Relaxed structures: InP

Films of InP with (001) faces were cut to different thicknesses. Each has the bulk's composition, and bare surfaces. The in-plane lattice was held at the bulk's, and all atoms relaxed.

The (001) surface of InP (Fm-3m), 5.5 Å film, relaxed in PBE (Quantum ESPRESSO):
4
Lattice="3.9129 0 0 0 3.9129 0 0 0 15.7696" pbc="T T F"
P 0 0 6.359
In 1.956 1.956 6.725
In 0 0 9.044
P 1.956 1.956 9.41

The (001) surface of InP (Fm-3m), 8.3 Å film, relaxed in PBE (Quantum ESPRESSO):
6
Lattice="3.9129 0 0 0 3.9129 0 0 0 18.5392" pbc="T T F"
P 0 0 6.477
In 1.956 1.956 6.581
In 0 0 9.27
P 1.956 1.956 9.27
In 1.956 1.956 11.959
P 0 0 12.062

The (001) surface of InP (Fm-3m), 11.1 Å film, relaxed in PBE (Quantum ESPRESSO):
8
Lattice="3.9129 0 0 0 3.9129 0 0 0 21.3087" pbc="T T F"
P 0 0 6.471
In 1.956 1.956 6.635
In 0 0 9.185
P 1.956 1.956 9.364
P 0 0 11.945
In 1.956 1.956 12.124
In 0 0 14.673
P 1.956 1.956 14.837

The (001) surface of InP (Fm-3m), 13.8 Å film, relaxed in PBE (Quantum ESPRESSO):
10
Lattice="3.9129 0 0 0 3.9129 0 0 0 24.0783" pbc="T T F"
P 0 0 6.477
In 1.956 1.956 6.609
In 0 0 9.217
P 1.956 1.956 9.337
P 0 0 12.039
In 1.956 1.956 12.039
P 1.956 1.956 14.741
In 0 0 14.861
In 1.956 1.956 17.469
P 0 0 17.601
